Orthorhombic ScGa2N3 from first principles

ScGa2N3 was derived from InAl2N3 (Amm2; itself made from AlN by substitution) by replacing In by Sc, then replacing Al by Ga.

We optimised the atoms and lattice with plane-wave HSE06 in VASP, keeping the symmetry. For comparison we relaxed it with r2SCAN (VASP) and the machine-learned potential MACE-MPA-0.

Computing times, on virtual CPUs of a shared Intel Xeon server
Method | k-points | One run
HSE06 (VASP) | 4×3×4 | 32 min on 16 CPUs
r2SCAN (VASP) | 8×6×8 | 5.2 min on 4 CPUs
SCAN (VASP) | 8×6×8 | 5.9 min on 4 CPUs
MACE-MPA-0 | n/a | under 1 s on 1 CPU
One run is the wall time to compute the 12-atom cell from scratch, at fixed geometry with those k-points, plus any analysis of its bands, orbitals and charges, which differs between methods. Semilocal runs correct the energies, forces and stresses of HSE06 (VASP) for a coarse k-mesh, and a single run's time leaves them out.

A machine-learned potential finds that this structure, once disturbed, distorts and gains at least 114 meV per atom. The HSE06 k-mesh is coarse, which can put its gap about 0.1 eV off.

data_ScGa2N3
_symmetry_space_group_name_H-M 'Amm2'
_symmetry_Int_Tables_number 38
_cell_length_a 4.532
_cell_length_b 3.442
_cell_length_c 18.153
_cell_angle_alpha 90
_cell_angle_beta 90
_cell_angle_gamma 90
loop_
_atom_site_label
_atom_site_fract_x
_atom_site_fract_y
_atom_site_fract_z
N1 0 0 0.882
N2 0.5 0 0.4439
N3 0 0 0.2286
N4 0.5 0 0.7776
N5 0 0 0.5548
N6 0.5 0 0.1127
Ga1 0.5 0 0.8863
Ga2 0.5 0 0.2246
Ga3 0 0 0.7781
Ga4 0.5 0 0.5552
Sc1 0 0 0.4417
Sc2 0 0 0.1144

Property | HSE06 | r2SCAN | MACE-MPA-0
Band gap (eV) | 1.98 | 1.17 | n/a
Formation energy (eV/atom) | −0.838 | −0.916 | −0.760
Volume per atom (Å³) | 11.80 | 11.86 | 12.03
Harmonic-mean electron mass (m_e) | n/a | 0.158 | n/a
Harmonic-mean hole mass (m_e) | n/a | 0.32 | n/a

In HSE06 the gap is direct; the valence edge is mainly N p; the conduction edge is mainly Ga s and N s.

At 0 K, MACE-MPA-0 finds it unstable, with imaginary vibration at the zone centre (down to 241i cm⁻¹).